Computed properties of MoIr2Rh (Cmcm)

The starting structure is a calculated one from the Open Quantum Materials Database.

Method
We optimised the atoms and lattice with plane-wave r2SCAN in our DFT code, keeping the symmetry. We then ran the hybrid HSE06 (our DFT code) on the result. For comparison we relaxed it with PBEsol (our DFT code) and the machine-learned potential PET-OMat-S.

Computing times, on virtual CPUs of a shared AMD EPYC server
Method | k-points | One run
r2SCAN (our DFT code) | 8×8×8 | 79 s on 1 CPU
r2SCAN (VASP) | 8×8×8 | not given
PBEsol (our DFT code) | 8×8×8 | 50 s on 1 CPU
rMS-RPBEl (VASP) | 8×8×8 | not given
r2SCAN+SOC (our DFT code) | 8×8×8 | 1.9 min on 2 CPUs
HSE06 (our DFT code) | 8×8×8 | 55 s on 8 CPUs
HISS (our DFT code) | 8×8×8 | 71 s on 8 CPUs
PET-OMat-S | n/a | under 1 s on 1 CPU
One run is the wall time to compute the 8-atom cell from scratch, at fixed geometry with those k-points, plus any analysis of its bands, orbitals and charges, which differs between methods.

HSE06 tends to make a metal's bands too wide and its moments too large, so a GGA is often nearer to measurement. The density of states is a broadened average over interpolated bands, and can be 20% or more from the value at the Fermi level itself.

Structure
data_MoIr2Rh
_symmetry_space_group_name_H-M 'Cmcm'
_symmetry_Int_Tables_number 63
_cell_length_a 5.497
_cell_length_b 9.492
_cell_length_c 4.371
_cell_angle_alpha 90
_cell_angle_beta 90
_cell_angle_gamma 90
loop_
_atom_site_label
_atom_site_fract_x
_atom_site_fract_y
_atom_site_fract_z
Mo1 0 0.1658 0.75
Rh1 0 0.3338 0.25
Ir1 0.2514 0.0842 0.25

Properties
Property | Method and value
Formation energy (eV/atom) | r2SCAN gives −0.329, PBEsol gives −0.330, PET-OMat-S gives −0.341
Volume per atom (Å³) | r2SCAN gives 14.25, PBEsol gives 14.07, PET-OMat-S gives 14.49
Bulk modulus (GPa) | PBEsol gives 351, PET-OMat-S gives 316
Density of states at E_F (states/eV per atom) | r2SCAN gives 0.70, HSE06 gives 0.58, PBEsol gives 0.71
Shear modulus (GPa) | PBEsol gives 191, PET-OMat-S gives 169
Debye temperature from elasticity (K) | PBEsol gives 457, PET-OMat-S gives 432
Highest phonon at Γ (cm⁻¹) | PBEsol gives 230, PET-OMat-S gives 229

It has no band gap in r2SCAN, and the states at the Fermi level are mainly Ir d, Mo d and Rh d. It has none in HSE06 or HISS either.

Stability
At 0 K, PBEsol finds no imaginary vibration at the zone centre.